Computed properties of Li2LaBiTe4 (P2/m)

Li2LaBiTe4 was derived from Li2YBiTe4 (P2/m) by replacing Y by La.

We optimised the atoms and lattice with plane-wave HSE06 in our DFT code, keeping the symmetry. We then ran SCAN (VASP) on the result. For comparison we relaxed it with r2SCAN (our DFT code) and the machine-learned potential PET-MAD-S 1.6.

Computing times, on virtual CPUs of a shared AMD EPYC server
Method | k-points | One run
HSE06 (our DFT code) | 2×4×2 | 66 s on 1 CPU
r2SCAN (our DFT code) | 4×6×4 | 57 s on 1 CPU
SCAN (VASP) | 4×6×4 | not given
rMS-RPBEl (VASP) | 4×6×4 | not given
TPSSh (VASP) | 2×4×2 | not given
PET-MAD-S 1.6 | n/a | under 1 s on 1 CPU
One run is the wall time to compute the 8-atom cell from scratch, at fixed geometry with those k-points, plus any analysis of its bands, orbitals and charges, which differs between methods. Semilocal runs correct the energies, forces and stresses of HSE06 (our DFT code) for a coarse k-mesh, and a single run's time leaves them out.

Spin-orbit coupling is left out of the properties listed below, though the crystal holds Bi and Te. The HSE06 k-mesh is coarse, which can put its gap about 0.05 eV off.

data_Li2LaBiTe4
_symmetry_space_group_name_H-M 'P2/m'
_symmetry_Int_Tables_number 10
_cell_length_a 7.521
_cell_length_b 4.464
_cell_length_c 7.717
_cell_angle_alpha 90
_cell_angle_beta 109.82
_cell_angle_gamma 90
loop_
_atom_site_label
_atom_site_fract_x
_atom_site_fract_y
_atom_site_fract_z
Li1 0 0 0
Li2 0 0.5 0.5
La1 0.5 0.5 0
Te1 0.2358 0 0.7391
Te2 0.238 0.5 0.2551
Bi1 0.5 0 0.5

Li has 6 Te at 3.01 to 3.11 Å; La has 6 Te at 3.20 to 3.22 Å; Bi has 6 Te at 3.14 to 3.15 Å.

Property | Method and value
Band gap (eV) | HSE06 gives 1.60, r2SCAN gives 1.44, SCAN gives 1.22
Formation energy (eV/atom) | HSE06 gives −1.073, r2SCAN gives −1.095, PET-MAD-S 1.6 gives −1.103
Volume per atom (Å³) | HSE06 gives 30.46, r2SCAN gives 31.02, PET-MAD-S 1.6 gives 30.58
Bulk modulus (GPa) | PET-MAD-S 1.6 gives 33
Harmonic-mean electron mass (m_e) | r2SCAN gives 0.278, SCAN gives 0.256
Harmonic-mean hole mass (m_e) | r2SCAN gives 0.30, SCAN gives 0.27

In HSE06 the gap is indirect.

At 0 K, HSE06 finds it unstable, with imaginary vibration at the zone centre (down to 31i cm⁻¹), though PBEsol in our DFT code finds no imaginary vibration at the zone centre.